LaCu2Ga (P63/mmc)

This crystal was modelled from LaPd2Ga (P63/mmc) by replacing Pd by Cu.

Method
VASP relaxed the cell in r2SCAN, with PBE PAW potentials (Cu, Ga_d, La), a 500 eV cutoff, Gaussian smearing of 0.1 eV. A copy was also relaxed with PBEsol (VASP), the machine-learned potential SevenNet-0 and BEEF-vdW (VASP).

Computing times, on virtual CPUs of a shared Intel Xeon server
Method | k-points | One run
r2SCAN (VASP) | 9×9×4 | 3 min on 12 CPUs
PBEsol (VASP) | 9×9×4 | 67 s on 4 CPUs
BEEF-vdW (VASP) | 9×9×4 | 3.4 min on 4 CPUs
SevenNet-0 | n/a | under 1 s on 1 CPU
One run is the wall time to compute the 8-atom cell from scratch, at fixed geometry with those k-points, plus any analysis of its bands, orbitals and charges, which differs between methods.

In a related crystal, the density of states at E_F still moved on a denser k-mesh. BEEF-vdW is a GGA with nonlocal correlation for dispersion forces, fitted with surface chemistry in mind. The density of states is a broadened average over interpolated bands, and can be 20% or more from the value at the Fermi level itself.

Structure
The crystal is hexagonal (P63/mmc). Its primitive cell in extended XYZ format, in Å:
8
Lattice="4.2281 0 0 -2.1141 3.6616 0 0 0 10.0729" pbc="T T T"
Ga 0 0 0
Ga 0 0 5.036
Cu 0 2.441 5.51
Cu 2.114 1.221 4.563
Cu 2.114 1.221 0.473
Cu 0 2.441 9.6
La 0 2.441 2.518
La 2.114 1.221 7.555

Properties
Method | Formation energy (eV/atom) | Volume per atom (Å³) | Bulk modulus (GPa) | Density of states at E_F (states/eV per atom)
r2SCAN | −0.360 | 19.49 | n/a | 0.77
PBEsol | −0.322 | 18.89 | n/a | 0.82
SevenNet-0 | −0.367 | 19.25 | 78 | n/a
BEEF-vdW | −0.330 | 20.14 | n/a | 0.93

It has no band gap in r2SCAN.

Stability
At 0 K, SevenNet-0 finds no imaginary vibration in a supercell of 32 atoms.